Computed properties of InGaNSb (Pmc21)

InGaNSb was derived from InGaNAs (Pmc21; itself made from InN by substitution) by replacing As by Sb.

We optimised the atoms and lattice with plane-wave r2SCAN in our DFT code, keeping the symmetry. For comparison we relaxed it with PBEsol (our DFT code) and the machine-learned potential PET-OMat-S.

Computing times, on virtual CPUs of a shared Intel Xeon (Granite Rapids) server
Method | k-points | One run
r2SCAN (our DFT code) | 10×6×6 | 4.6 min on 2 CPUs
PBEsol (our DFT code) | 10×6×6 | 4.1 min on 1 CPU
r2SCAN+rVV10 (VASP) | 10×6×6 | not given
HSE06 (VASP) | 5×3×4 | not given
PET-OMat-S | n/a | under 1 s on 1 CPU
One run is the wall time to compute the 8-atom cell from scratch, at fixed geometry with those k-points, plus any analysis of its bands, orbitals and charges, which differs between methods.

The density of states is a broadened average over interpolated bands, and can be 20% or more from the value at the Fermi level itself.

The crystal is orthorhombic (Pmc21). Its primitive cell in POSCAR format:
InGaNSb
1.0
3.9801 0 0
0 6.8927 0
0 0 6.1864
N Ga Sb In
2 2 2 2
Direct
0 0.3755 0.1312
0 0.6245 0.6312
0 0.3903 0.451
0 0.6097 0.951
0.5 0.8172 0.1032
0.5 0.1828 0.6032
0.5 0.7683 0.5546
0.5 0.2317 0.0546

At 0 K, PBEsol finds no imaginary vibration at the zone centre.

Property | Method and value
Formation energy (eV/atom) | r2SCAN gives −0.055, PBEsol gives 0.017, PET-OMat-S gives 0.026
Volume per atom (Å³) | r2SCAN gives 21.21, PBEsol gives 20.99, PET-OMat-S gives 21.93
Bulk modulus (GPa) | r2SCAN gives 81, PBEsol gives 79, PET-OMat-S gives 68
Density of states at E_F (states/eV per atom) | r2SCAN gives 0.10, PBEsol gives 0.13
Shear modulus (GPa) | r2SCAN gives 33, PBEsol gives 29, PET-OMat-S gives 29
Debye temperature from elasticity (K) | r2SCAN gives 276, PBEsol gives 259, PET-OMat-S gives 259
Highest phonon at Γ (cm⁻¹) | PBEsol gives 573, PET-OMat-S gives 522

It has no band gap in r2SCAN.